Crystal record: BaSrGeO4 (P21/m)

The starting structure is a calculated one from the Alexandria database (agm005048570).

The geometry is from r2SCAN (our DFT code, 500 eV cutoff) under symmetry constraints. Values from PBEsol (our DFT code) and the machine-learned potential MACE-MPA-0 follow a separate relaxation.

Computing times, on virtual CPUs of a shared Intel Xeon server
Method | k-points | One run
r2SCAN (our DFT code) | 5×4×4 | 2.3 min on 1 CPU
r2SCAN (VASP) | 5×4×4 | not given
PBEsol (our DFT code) | 5×4×4 | 71 s on 1 CPU
MS-PBEl (VASP) | 5×4×4 | not given
r2SCAN+D3(BJ)-ATM (our DFT code) | 5×4×4 | 81 s on 1 CPU
HSE06 (our DFT code) | 2×2×2 | 1.8 min on 1 CPU
HSE06 (VASP) | 2×2×2 | not given
MACE-MPA-0 | n/a | under 1 s on 1 CPU
One run is the wall time to compute the 14-atom cell from scratch, at fixed geometry with those k-points, plus any analysis of its bands, orbitals and charges, which differs between methods. Semilocal runs correct the energies, forces and stresses of HSE06 (our DFT code) and HSE06 (VASP) for a coarse k-mesh, and a single run's time leaves them out.

data_BaSrGeO4
_symmetry_space_group_name_H-M 'P21/m'
_symmetry_Int_Tables_number 11
_cell_length_a 5.834
_cell_length_b 5.938
_cell_length_c 7.263
_cell_angle_alpha 90
_cell_angle_beta 109
_cell_angle_gamma 90
loop_
_atom_site_label
_atom_site_fract_x
_atom_site_fract_y
_atom_site_fract_z
O1 0.9168 0.25 0.0578
O2 0.0647 0.75 0.3355
O3 0.457 0.5188 0.2413
Ge1 0.2554 0.75 0.1906
Sr1 0.6943 0.75 0.0347
Ba1 0.2027 0.25 0.4268

Ba has 8 O at 2.66 to 3.09 Å; Sr has 6 O at 2.49 to 2.72 Å; Ge has 4 O at 1.76 to 1.77 Å.

At 0 K, PBEsol finds it unstable, with imaginary vibration at the zone centre (down to 41i cm⁻¹).

Method | Formation energy (eV/atom) | Bulk modulus (GPa) | Shear modulus (GPa)
r2SCAN | −2.683 | n/a | n/a
PBEsol | −2.530 | 57 | 20
MACE-MPA-0 | −2.600 | 50 | 16